Relaxed structures: Ta2Si

Films of Ta2Si were cut with (100) or (101) faces. Each has the bulk's composition, and bare surfaces. The in-plane lattice was held at the bulk's, and all atoms relaxed.

The (100) surface of Ta2Si (I4/mcm), 9.2 Å film, relaxed in PBEsol:
18
Lattice="6.1386 0 0 0 5.0365 0 0 0 21.1394" pbc="T T F"
Ta 0.893 0 6.821
Ta 5.246 2.518 6.821
Si 3.069 1.259 7.266
Si 3.069 3.777 7.266
Ta 5.068 0 8.509
Ta 1.071 2.518 8.509
Ta 2.177 0 9.482
Ta 3.961 2.518 9.482
Si 0 1.259 10.57
Si 0 3.777 10.57
Ta 3.961 0 11.658
Ta 2.177 2.518 11.658
Ta 1.071 0 12.631
Ta 5.068 2.518 12.631
Si 3.069 1.259 13.874
Si 3.069 3.777 13.874
Ta 5.246 0 14.318
Ta 0.893 2.518 14.318
